Relaxed structures: HfRh3B

One point defect at a time was put into HfRh3B: B vacancy; Rh vacancy; Hf vacancy. The perfect cell has 35 atoms. Its lattice was held, and the atoms relaxed.

HfRh3B (Pm-3m), relaxed in r2SCAN+rVV10:
{"group": "Pm-3m", "cell": {"a": 4.085}, "sites": [["B", "1b", 0.5, 0.5, 0.5], ["Hf", "1a", 0, 0, 0], ["Rh", "3c", 0, 0.5, 0.5]]}

A neutral B vacancy in HfRh3B (Pm-3m), 35-atom cell, spin-polarized, relaxed in r2SCAN:
{"group": "R-3", "cell": {"a": 15.327, "c": 7.095}, "sites": [["B", "18f", 0.0438, 0.2313, 0.1783], ["Hf", "3a", 0, 0, 0], ["Hf", "18f", 0.047, 0.2348, 0.6644], ["Rh", "9e", 0, 0.5, 0], ["Rh", "18f", 0.0214, 0.6177, 0.3292], ["Rh", "18f", 0.0226, 0.1148, 0.3394], ["Rh", "18f", 0.0724, 0.8577, 0.0007]]}

A neutral B vacancy in HfRh3B (Pm-3m), 35-atom cell, spin-polarized, relaxed in PBEsol (doubtful):
{"group": "R-3", "cell": {"a": 15.262, "c": 7.065}, "sites": [["B", "18f", 0.0438, 0.2313, 0.1784], ["Hf", "3a", 0, 0, 0], ["Hf", "18f", 0.0471, 0.235, 0.6646], ["Rh", "9e", 0, 0.5, 0], ["Rh", "18f", 0.0213, 0.6176, 0.3291], ["Rh", "18f", 0.0226, 0.1144, 0.3399], ["Rh", "18f", 0.0724, 0.8578, 0.0007]]}

A neutral B vacancy in HfRh3B (Pm-3m), 35-atom cell, spin-polarized, relaxed in r2SCAN+rVV10:
{"group": "R-3", "cell": {"a": 15.284, "c": 7.075}, "sites": [["B", "18f", 0.0438, 0.2312, 0.1785], ["Hf", "3a", 0, 0, 0], ["Hf", "18f", 0.0471, 0.235, 0.6645], ["Rh", "9e", 0, 0.5, 0], ["Rh", "18f", 0.0214, 0.6177, 0.3292], ["Rh", "18f", 0.0226, 0.1146, 0.3396], ["Rh", "18f", 0.0724, 0.8578, 0.0007]]}

A neutral Rh vacancy in HfRh3B (Pm-3m), 35-atom cell, relaxed in r2SCAN:
34
Lattice="-4.0964 4.0964 4.0964 -8.1928 -4.0964 0 0 -8.1928 4.0964" pbc="T T T"
Hf -8.209 -4.026 0.076
B -6.179 -6.077 1.944
Rh -6.13 -4.018 2.031
Rh -4.151 -2.077 2.042
B -9.066 -2.038 2.035
Rh -2.078 0.106 2.044
Rh -8.231 -6.155 2.086
Rh -2.056 -4.083 2.051
B -7.319 -2.058 2.061
B -2.147 -1.954 2.076
Rh -6.114 -0.106 2.052
Hf -8.192 -3.986 3.988
Rh -6.125 -2.055 4.033
Rh -10.28 -2.025 3.997
Hf -8.177 -0.071 4.02
Hf -4.097 -8.184 4.115
Rh -10.236 -6.16 4.139
Rh -6.15 -6.129 4.053
Hf -4.096 -4.096 4.096
Hf -4.096 -0.009 4.078
Rh -6.145 2.048 4.096
Rh -6.106 -10.264 4.196
Hf -8.193 -8.303 4.205
Rh -2.068 -6.138 4.16
B -6.046 -6.239 6.117
Rh -8.154 -6.134 6.107
Rh -10.241 -4.096 6.145
Rh -6.137 -4.11 6.142
Rh -8.202 -2.063 6.102
B -6.145 -2.048 6.145
Rh -10.255 -8.271 6.162
B -10.206 -6.212 6.249
Rh -4.042 -6.116 6.151
Rh -4.087 -2.033 6.187

A neutral Rh vacancy in HfRh3B (Pm-3m), 35-atom cell, relaxed in PBEsol:
34
Lattice="-4.0788 4.0788 4.0788 -8.1576 -4.0788 0 0 -8.1576 4.0788" pbc="T T T"
Hf -8.173 -4.002 0.084
B -6.152 -6.052 1.936
Rh -2.047 -4.064 2.043
Rh -6.098 -3.998 2.023
Rh -4.138 -2.068 2.033
B -9.036 -2.029 2.027
Rh -6.083 -0.109 2.044
Rh -2.075 0.109 2.035
Rh -8.197 -6.13 2.078
B -7.279 -2.05 2.052
B -2.137 -1.946 2.067
Rh -6.125 -6.104 4.035
Hf -8.158 -3.965 3.965
Rh -10.239 -2.016 3.977
Rh -6.094 -2.046 4.013
Hf -8.142 -0.076 3.995
Hf -4.079 -8.15 4.095
Rh -10.191 -6.132 4.123
Rh -2.064 -6.111 4.144
Hf -4.079 -4.079 4.079
Hf -4.079 -0.008 4.063
Rh -6.118 2.039 4.079
Rh -6.076 -10.22 4.181
Hf -8.157 -8.272 4.192
Rh -10.217 -8.238 6.135
B -6.021 -6.212 6.091
Rh -8.118 -6.107 6.08
Rh -4.02 -6.089 6.125
Rh -10.197 -4.079 6.118
Rh -6.111 -4.094 6.114
Rh -8.167 -2.053 6.077
B -6.118 -2.039 6.118
B -10.163 -6.184 6.222
Rh -4.069 -2.026 6.159

A neutral Rh vacancy in HfRh3B (Pm-3m), 35-atom cell, relaxed in r2SCAN+rVV10:
34
Lattice="-4.0849 4.0849 4.0849 -8.1698 -4.0849 0 0 -8.1698 4.0849" pbc="T T T"
Hf -8.186 -4.014 0.077
B -6.163 -6.06 1.938
Rh -2.051 -4.071 2.046
Rh -6.111 -4.006 2.026
Rh -4.142 -2.072 2.036
B -9.042 -2.032 2.03
Rh -6.096 -0.106 2.046
Rh -2.074 0.106 2.039
Rh -8.209 -6.14 2.081
B -7.298 -2.053 2.055
B -2.143 -1.948 2.07
Rh -6.132 -6.113 4.042
Hf -8.17 -3.978 3.979
Rh -10.253 -2.019 3.986
Rh -6.106 -2.05 4.021
Hf -8.154 -0.071 4.008
Hf -4.084 -8.161 4.102
Rh -10.208 -6.142 4.128
Rh -2.063 -6.12 4.149
Hf -4.085 -4.085 4.085
Hf -4.086 -0.008 4.067
Rh -6.127 2.042 4.085
Rh -6.087 -10.235 4.184
Hf -8.17 -8.277 4.191
Rh -10.228 -8.249 6.144
B -6.027 -6.222 6.1
Rh -8.13 -6.114 6.089
Rh -4.027 -6.098 6.133
Rh -10.212 -4.085 6.127
Rh -6.119 -4.098 6.124
Rh -8.18 -2.058 6.086
B -6.127 -2.042 6.127
B -10.177 -6.195 6.232
Rh -4.075 -2.027 6.168

A neutral Hf vacancy in HfRh3B (Pm-3m), 35-atom cell, spin-polarized, relaxed in r2SCAN:
{"group": "R-3", "cell": {"a": 15.327, "c": 7.095}, "sites": [["B", "3b", 0, 0, 0.5], ["B", "18f", 0.047, 0.2351, 0.1646], ["Hf", "18f", 0.0484, 0.2374, 0.6659], ["Rh", "9e", 0, 0.5, 0], ["Rh", "18f", 0.0244, 0.1223, 0.3425], ["Rh", "18f", 0.0246, 0.621, 0.3291], ["Rh", "18f", 0.0745, 0.8521, 0.9989]]}

A neutral Hf vacancy in HfRh3B (Pm-3m), 35-atom cell, spin-polarized, relaxed in PBEsol:
{"group": "R-3", "cell": {"a": 15.262, "c": 7.065}, "sites": [["B", "3b", 0, 0, 0.5], ["B", "18f", 0.0471, 0.2355, 0.1649], ["Hf", "18f", 0.0484, 0.2372, 0.6665], ["Rh", "9e", 0, 0.5, 0], ["Rh", "18f", 0.0244, 0.1219, 0.3414], ["Rh", "18f", 0.0245, 0.6207, 0.3298], ["Rh", "18f", 0.074, 0.8527, 0.9992]]}

A neutral Hf vacancy in HfRh3B (Pm-3m), 35-atom cell, spin-polarized, relaxed in r2SCAN+rVV10:
{"group": "R-3", "cell": {"a": 15.284, "c": 7.075}, "sites": [["B", "3b", 0, 0, 0.5], ["B", "18f", 0.047, 0.2352, 0.1647], ["Hf", "18f", 0.0484, 0.2373, 0.6661], ["Rh", "9e", 0, 0.5, 0], ["Rh", "18f", 0.0244, 0.122, 0.3417], ["Rh", "18f", 0.0246, 0.6209, 0.3294], ["Rh", "18f", 0.0742, 0.8524, 0.999]]}
